Crystal record: Eu2Al2GeS7 (P-421m)

The starting structure is that of Eu2Ga2GeS7 (P-421m), with Ga replaced by Al.

Method
VASP relaxed the atoms and the lattice in PBE+U, with PBE PAW potentials (Al, S, Ge_d, Eu), a 520 eV cutoff, Gaussian smearing of 0.05 eV, U = 6 eV on Eu f and 3×3×4 k-points along the computed cell's own vectors. The spins are collinear and spin–orbit coupling is left out, so no moment has an orbital part. An atom's moment is the part within a sphere round it, so the atoms' moments needn't add up to the cell's. In a test, a search of spin orders like the one below ended with antiparallel spins for three in four known antiferromagnets, and with parallel ones for seven in eight ferromagnets.

Computing times, on virtual CPUs of a shared Intel Xeon server
Method | k-points | Work | Runs | Total CPU time
PBE+U (VASP) | 3×3×4 | 1 cell of 24 atoms, relaxed | 4 | 4.9 h
A total includes any relaxation, mostly from another method's geometry, and further runs for band edges, spin states, other properties or references, whose cells and meshes can differ.

The PBE+U formation energy is against the pure elements, each relaxed by the same method. It includes the fitted corrections of Wang et al. (2021) that the Materials Project uses: −0.503 eV for each S. In a test on known compounds, such values lay typically 0.05 eV per atom from measured enthalpies, and over 0.18 in one case of ten. It doesn't show whether the crystal is stable against other compounds.

Structure
The crystal is tetragonal (P-421m). Its 24-atom cell in JSON:
{"lattice_angstrom": [[9.7177, 0.0, 0.0], [0.0, 9.7177, 0.0], [0.0, 0.0, 6.3627]], "species": ["Al", "Al", "Al", "Al", "S", "S", "S", "S", "S", "S", "S", "S", "S", "S", "S", "S", "S", "S", "Ge", "Ge", "Eu", "Eu", "Eu", "Eu"], "fractional": [[0.3535, 0.1465, 0.9763], [0.1465, 0.6465, 0.0237], [0.6465, 0.8535, 0.9763], [0.8535, 0.3535, 0.0237], [0.3526, 0.1474, 0.319], [0.1474, 0.6474, 0.681], [0.6474, 0.8526, 0.319], [0.8526, 0.3526, 0.681], [0.0, 0.5, 0.1816], [0.5, 0.0, 0.8184], [0.3398, 0.5838, 0.2168], [0.1602, 0.0838, 0.7832], [0.6602, 0.4162, 0.2168], [0.8398, 0.9162, 0.7832], [0.5838, 0.6602, 0.7832], [0.9162, 0.1602, 0.2168], [0.4162, 0.3398, 0.7832], [0.0838, 0.8398, 0.2168], [0.5, 0.5, 0.0], [0.0, 0.0, 0.0], [0.8496, 0.6504, 0.5143], [0.6504, 0.1504, 0.4857], [0.1504, 0.3496, 0.5143], [0.3496, 0.8496, 0.4857]]}

Spin moments in μB, in the same order of atoms:
PBE+U: 0.00 0.00 0.00 0.00 −0.02 −0.02 −0.02 −0.02 −0.02 −0.02 −0.01 −0.01 −0.01 −0.01 −0.01 −0.01 −0.01 −0.01 0.00 0.00 6.73 6.73 6.73 6.73

Results
Property | Method and value
Net spin moment of the 24-atom cell | PBE+U gives 28.00 μB
Formation energy | PBE+U gives −1.570 eV/atom
Volume | PBE+U gives 25.04 Å³ per atom

In PBE+U the state given has parallel spins, and a gap at the computed k-points. Its spins started with sizes of 7 μB on Eu. The crystal was first relaxed from a start with parallel spins, and two other patterns of signs were then tried at that geometry. The first state is the one given. The nearest other had antiparallel spins that cancel, and lay within 1 meV per atom of Eu of it, above or below. So small a difference leaves the true order open. The relaxation kept the symmetry of the atoms and their starting spins. Any distortions of under 0.02 Å were then averaged out.